ReFePtNi (Pmmm)

This crystal was modelled from MnFePtNi (Pmmm; itself made from PtNi3 by substitution) by replacing Mn by Re.

Method
Structure relaxed by PBE in the program VASP. Also run on that structure: rSCAN (GPAW) and all-electron LDA (VWN) (FLEUR). Relaxed separately: the machine-learned potential SevenNet-l3i5.

Computing times, on virtual CPUs of a shared server
Method | k-points | One run
PBE (VASP) | 9×9×9 | not given
LDA (VWN) (FLEUR) | 9×9×9 | 13 min on 1 CPU
rSCAN (GPAW) | 9×9×9 | not given
SevenNet-l3i5 | n/a | under 1 s on 1 CPU
One run is the wall time to compute the 4-atom cell from scratch, at fixed geometry with those k-points, plus any analysis of its bands, orbitals and charges, which differs between methods.

A machine-learned potential finds that this structure, once disturbed, distorts and gains at least 29 meV per atom. The density of states is a broadened average over interpolated bands, and can be 20% or more from the value at the Fermi level itself. The Fermi velocity is from interpolated bands, which at times puts it 10 to 20% too low. Bulk ReFePtNi was computed with parallel spins. At its relaxed geometry under PBE, the lower of two antiparallel starts ends about 110 meV per magnetic atom lower, so the moment, gap and stability given are not the ground state's.

Structure
The crystal is orthorhombic (Pmmm). Its primitive cell in extended XYZ format, in Å:
4
Lattice="3.8284 0 0 0 3.4848 0 0 0 3.9278" pbc="T T T"
Re 1.914 0 1.964
Fe 0 1.742 1.964
Ni 1.914 1.742 0
Pt 0 0 0

Stability
At 0 K, SevenNet-l3i5 finds it unstable, with imaginary vibration at the zone centre (down to 78i cm⁻¹). In PBE it is unstable against its elements.

Properties
Property | PBE | SevenNet-l3i5 | rSCAN | LDA (VWN)
Formation energy (eV/atom) | 0.063 | −0.008 | n/a | n/a
Spin moment per atom (μB) | 0.56 | n/a | 0.83 | 0.46
Volume per atom (Å³) | 13.10 | 13.03 | n/a | n/a
Bulk modulus (GPa) | n/a | 237 | n/a | n/a
Density of states at E_F (states/eV per atom) | 1.26 | n/a | 1.00 | 1.42
Mean Fermi velocity (10⁵ m/s) | 2.6 | n/a | 2.9 | 2.4

It has no band gap in PBE, and the states at the Fermi level are mainly Re d, Fe d and Ni d.